Relaxed structures: SnSi3O8

In SnSi3O8, every Sn atom was replaced by C, Ti or Hf. Each began in the structure of SnSi3O8, and the atoms and the lattice relaxed within its symmetry.

HfSi3O8 (P3m1), unstable to distortion according to a learned potential, relaxed in PBEsol (VASP):
{"group": "P3m1", "cell": {"a": 5.441, "c": 9.265}, "sites": [["Hf", "1b", "1/3", "2/3", 0.073], ["O", "1b", "1/3", "2/3", 0.2839], ["O", "1c", "2/3", "1/3", 0.7384], ["O", "3d", 0.5001, 0.0003, 0.512], ["O", "3d", 0.5098, 0.0196, 0.978], ["Si", "1b", "1/3", "2/3", 0.4588], ["Si", "1c", "2/3", "1/3", 0.5642], ["Si", "1c", "2/3", "1/3", 0.9118]]}
